Relaxed structures: LaAu9Bi2

In LaAu9Bi2, one Bi atom in 6 was replaced by Si or As. All runs used one cell of 36 atoms, in which the atoms and the lattice relaxed.

LaAu9Bi2 (C2/m), relaxed in r2SCAN:
{"group": "C2/m", "cell": {"a": 9.735, "b": 5.622, "c": 9.899, "beta": 109.17}, "sites": [["Au", "2d", 0, 0.5, 0.5], ["Au", "4i", 0.0835, 0.5, 0.2483], ["Au", "4i", 0.1671, 0.5, 0.0009], ["Au", "8j", 0.168, 0.2485, 0.7516], ["Bi", "4i", 0.1459, 0, 0.4373], ["La", "2a", 0, 0, 0]]}

LaAu9Bi2 (C2/m), relaxed in PBEsol:
{"group": "C2/m", "cell": {"a": 9.638, "b": 5.563, "c": 9.798, "beta": 109.14}, "sites": [["Au", "2d", 0, 0.5, 0.5], ["Au", "4i", 0.0839, 0.5, 0.2491], ["Au", "4i", 0.167, 0.5, 0.0006], ["Au", "8j", 0.1677, 0.2483, 0.7506], ["Bi", "4i", 0.1455, 0, 0.4362], ["La", "2a", 0, 0, 0]]}

LaAu9Bi2 (C2/m), relaxed in r2SCAN+D3(BJ):
{"group": "C2/m", "cell": {"a": 9.679, "b": 5.589, "c": 9.833, "beta": 109.19}, "sites": [["Au", "2d", 0, 0.5, 0.5], ["Au", "4i", 0.0839, 0.5, 0.2489], ["Au", "4i", 0.167, 0.5, 0.0007], ["Au", "8j", 0.1678, 0.2483, 0.751], ["Bi", "4i", 0.1454, 0, 0.4357], ["La", "2a", 0, 0, 0]]}

LaAu9Bi2 (C2/m), relaxed in HSE06:
{"group": "C2/m", "cell": {"a": 9.765, "b": 5.638, "c": 9.86, "beta": 109.27}, "sites": [["Au", "2d", 0, 0.5, 0.5], ["Au", "4i", 0.084, 0.5, 0.2493], ["Au", "4i", 0.167, 0.5, 0.0006], ["Au", "8j", 0.1677, 0.2483, 0.7505], ["Bi", "4i", 0.1472, 0, 0.441], ["La", "2a", 0, 0, 0]]}

Si substituting for Bi in LaAu9Bi2 (C2/m), 1 in 6, relaxed in r2SCAN:
36
Lattice="-0.0357 9.6955 -0.0166 8.3431 4.8169 -0.0333 -2.7514 -1.5885 -9.5901" pbc="T T T"
Au 0.272 0.157 -9.56
Au 0.094 6.372 -9.594
Au 5.529 6.591 -9.611
La -2.631 -1.519 -9.491
Au 2.544 3.266 -7.461
Au 4.023 5.722 -7.455
Au 0.07 8.145 -7.461
Au 4.065 10.266 -7.478
Au -1.29 0.867 -7.445
Au -1.412 5.501 -7.438
Au 5.579 7.964 -6.764
Au 1.308 5.729 -6.748
Au 1.43 0.826 -6.615
Bi 0.017 3.244 -5.502
Bi 2.782 8.088 -5.519
Au 3.591 2.073 -5.162
Au 5.566 5.522 -5.161
Au -0.814 6.938 -5.145
Si 5.572 3.217 -4.395
Bi 2.583 4.955 -4.159
Bi 5.547 9.455 -4.175
Bi 0.183 0.106 -3.998
Au 1.423 7.246 -2.5
Au 6.951 7.305 -2.517
Au 4.126 2.382 -2.397
Au 0.14 4.821 -2.405
Au 5.48 4.893 -2.426
Au 4.209 7.406 -2.421
Au 6.942 11.994 -2.443
Au 1.338 2.343 -2.27
Au 2.662 9.682 -2.287
La 5.548 9.66 -0.164
Au 5.657 3.266 -0.116
La 2.761 4.853 -0.148
Au 5.557 6.412 -0.115
Au -0.047 6.485 -0.098

Si substituting for Bi in LaAu9Bi2 (C2/m), 1 in 6, relaxed in PBEsol:
36
Lattice="-0.0266 9.6322 0.0263 8.3019 4.7931 0.0525 -2.811 -1.6229 -9.3042" pbc="T T T"
Au -2.784 4.636 -9.28
Au 2.596 4.903 -9.254
Au 2.601 1.502 -9.162
La 5.417 3.128 -9.153
Au -1.384 0.79 -7.137
Au 2.629 3.252 -7.061
Au -1.418 5.56 -7.095
Au 4.079 5.624 -7.068
Au -0.034 8.038 -7.111
Au 4.104 10.283 -7.034
Au 1.328 5.682 -6.696
Au 5.558 7.941 -6.67
Au 1.365 0.788 -6.647
Bi -0.021 3.188 -5.288
Bi 2.724 8.02 -5.262
Au 3.456 1.995 -4.782
Au 5.525 5.675 -4.713
Au -0.651 6.786 -4.739
Si 5.576 3.22 -4.214
Bi 2.622 4.875 -4.052
Bi 0.134 0.077 -4.005
Bi 5.507 9.465 -4.026
Au -0.02 4.817 -2.455
Au 1.37 2.402 -2.433
Au 1.363 7.211 -2.391
Au 4.135 7.206 -2.428
Au 6.899 7.207 -2.365
Au 2.739 9.617 -2.406
Au 4.149 2.395 -2.192
Au 5.539 4.818 -2.078
Au 6.916 12.02 -2.052
Au -0.024 3.252 -0.083
La 2.739 4.785 -0.064
Au 2.777 7.986 -0.057
Au 2.725 1.573 -0.047
La 5.487 9.612 -0.037

Si substituting for Bi in LaAu9Bi2 (C2/m), 1 in 6, relaxed in HSE06:
36
Lattice="-0.0382 9.7591 0.0199 8.3943 4.8465 0.0398 -2.8307 -1.6343 -9.3738" pbc="T T T"
La 5.509 3.181 -9.28
Au 2.674 1.544 -9.243
Au -1.389 0.802 -7.202
Au -0.038 8.155 -7.182
Au 2.598 3.311 -7.132
Au -1.435 5.618 -7.15
Au 4.109 5.708 -7.13
Au 4.128 10.353 -7.112
Au 1.396 0.806 -6.67
Au 1.338 5.789 -6.727
Au 5.644 8.023 -6.707
Bi -0.014 3.231 -5.297
Bi 2.753 8.131 -5.277
Au 3.555 2.052 -4.869
Au 5.592 5.708 -4.78
Au -0.693 6.901 -4.8
Si 5.65 3.262 -4.224
Bi 2.652 4.938 -4.096
Bi 5.564 9.587 -4.076
Bi 0.145 0.084 -4.036
Au -0.002 4.875 -2.46
Au 1.378 2.418 -2.433
Au 1.376 7.3 -2.43
Au 4.183 7.32 -2.44
Au 6.972 7.301 -2.41
Au 2.745 9.743 -2.413
Au 4.191 2.419 -2.228
Au 5.585 4.879 -2.118
Au 6.979 12.156 -2.098
La 2.764 4.848 -0.098
Au 2.793 8.072 -0.051
La 5.542 9.729 -0.079
Au 2.794 1.613 -0.043
Au 0.017 6.364 0.012
Au 5.482 6.592 0.032
Au 8.349 8.142 -0.031

As substituting for Bi in LaAu9Bi2 (C2/m), 1 in 6, relaxed in r2SCAN:
36
Lattice="-0.0055 9.7521 0.0065 8.4373 4.8713 0.013 -2.8232 -1.63 -9.3219" pbc="T T T"
La 5.622 3.246 -9.164
Au 1.426 5.705 -7.107
Au 5.648 8.135 -7.1
Au -1.418 0.788 -6.988
Au 1.383 0.798 -7.04
Au 2.799 3.253 -6.962
Au -1.423 5.688 -6.997
Au 4.209 5.676 -6.99
Au -0.032 8.13 -6.981
Au 4.212 10.549 -6.956
Bi -0.024 3.237 -5.197
Bi 2.786 8.113 -5.19
Au 2.688 1.552 -4.668
Au 0.161 6.361 -4.686
Au 5.584 6.711 -4.679
As 5.645 3.259 -4.602
Bi -0.194 -0.112 -4.2
Bi 2.995 4.78 -4.211
Bi 5.631 9.956 -4.205
Au 5.607 4.88 -2.356
Au 4.21 2.431 -2.313
Au 1.4 2.45 -2.322
Au -0.001 4.856 -2.279
Au 1.406 7.334 -2.334
Au 4.199 7.323 -2.273
Au 7.048 7.303 -2.327
Au 2.816 9.739 -2.316
Au 7.024 12.168 -2.35
Au 2.838 1.639 -0.003
Au -0.006 3.193 -0.016
Au 5.655 3.265 0.003
La 2.785 4.885 -0.003
Au 5.647 6.416 -0.012
Au 2.756 8.15 -0.009
La 5.617 9.722 0.003
Au 8.374 11.435 -0.006

As substituting for Bi in LaAu9Bi2 (C2/m), 1 in 6, relaxed in PBEsol:
36
Lattice="-0.001 9.6389 0.0023 8.3461 4.8186 0.0047 -2.7859 -1.6084 -9.2136" pbc="T T T"
La 5.573 3.217 -9.083
Au 1.409 5.623 -6.961
Au 5.573 8.048 -6.959
Au -1.394 0.779 -6.917
Au 1.375 0.794 -6.922
Au 2.792 3.221 -6.899
Au -1.406 5.624 -6.922
Au 4.167 5.609 -6.92
Au -0.024 8.042 -6.914
Au 4.184 10.446 -6.897
Bi -0.006 3.21 -5.172
Bi 2.776 8.029 -5.17
As 5.57 3.216 -4.673
Au 2.744 1.584 -4.618
Au 0.057 6.38 -4.633
Au 5.553 6.498 -4.631
Bi -0.108 -0.062 -4.094
Bi 2.885 4.766 -4.106
Bi 5.569 9.755 -4.103
Au 1.368 2.4 -2.308
Au 4.171 2.408 -2.312
Au 0.016 4.801 -2.295
Au 5.558 4.817 -2.339
Au 1.408 7.223 -2.312
Au 6.958 7.247 -2.31
Au 4.165 7.252 -2.293
Au 2.762 9.624 -2.306
Au 6.95 12.044 -2.336
Au 2.811 1.623 -0.009
Au 0 3.192 -0.014
Au 5.575 3.219 -0.009
La 2.762 4.83 -0.002
Au 5.573 6.37 -0.016
Au 2.763 8.043 -0.011
La 5.563 9.616 0
Au 8.302 11.28 -0.014

As substituting for Bi in LaAu9Bi2 (C2/m), 1 in 6, relaxed in r2SCAN+D3(BJ):
36
Lattice="-0.0028 9.6893 0.0062 8.387 4.8422 0.0124 -2.806 -1.62 -9.2516" pbc="T T T"
La 5.59 3.227 -9.104
Au 1.373 0.793 -6.975
Au 1.417 5.661 -7.034
Au 5.609 8.086 -7.028
Au -1.41 0.779 -6.927
Au 2.789 3.233 -6.91
Au 4.184 5.634 -6.929
Au -1.419 5.654 -6.936
Au -0.033 8.079 -6.921
Au 4.192 10.488 -6.903
Bi -0.019 3.22 -5.181
Bi 2.776 8.063 -5.174
Au 2.693 1.555 -4.633
As 5.613 3.241 -4.641
Au 0.139 6.339 -4.648
Au 5.557 6.64 -4.642
Bi -0.171 -0.098 -4.136
Bi 2.96 4.755 -4.147
Bi 5.596 9.875 -4.14
Au 5.577 4.845 -2.351
Au 1.388 2.432 -2.31
Au 4.188 2.418 -2.306
Au 0.001 4.825 -2.272
Au 1.401 7.284 -2.319
Au 4.176 7.278 -2.266
Au 7.006 7.261 -2.313
Au 2.797 9.676 -2.304
Au 6.982 12.097 -2.345
Au 2.818 1.627 -0.003
Au -0.005 3.18 -0.012
Au 5.616 3.243 -0.003
La 2.771 4.853 0
Au 5.613 6.383 -0.013
Au 2.749 8.095 -0.006
La 5.586 9.663 0.006
Au 8.331 11.359 -0.006

As substituting for Bi in LaAu9Bi2 (C2/m), 1 in 6, relaxed in HSE06:
36
Lattice="-0.0039 9.7626 0.0008 8.4488 4.8779 0.0016 -2.8176 -1.6268 -9.2914" pbc="T T T"
La 5.642 3.258 -9.232
Au -1.406 0.798 -6.982
Au 1.393 0.804 -6.976
Au 2.818 3.264 -6.956
Au -1.415 5.688 -6.989
Au 1.43 5.698 -7.026
Au 4.214 5.693 -6.988
Au -0.016 8.146 -6.981
Au 5.646 8.152 -7.025
Au 4.232 10.571 -6.955
Bi -0.006 3.251 -5.171
Bi 2.809 8.132 -5.171
Au 2.77 1.6 -4.658
Au 0.067 6.454 -4.679
Au 5.619 6.594 -4.678
As 5.635 3.254 -4.6
Bi -0.14 -0.081 -4.172
Bi 2.938 4.827 -4.175
Bi 5.646 9.894 -4.174
Au 5.625 4.883 -2.355
Au 7.037 12.193 -2.354
Au 1.384 2.43 -2.328
Au 4.219 2.436 -2.329
Au 0.018 4.861 -2.312
Au 1.424 7.317 -2.334
Au 4.215 7.347 -2.311
Au 7.045 7.337 -2.333
Au 2.793 9.747 -2.328
Au 2.856 1.649 -0.009
Au 0.001 3.229 -0.012
Au 5.644 3.259 -0.001
La 2.796 4.892 -0.024
Au 5.639 6.441 -0.017
Au 2.793 8.149 -0.011
La 5.631 9.738 -0.023
Au 8.394 11.426 -0.016
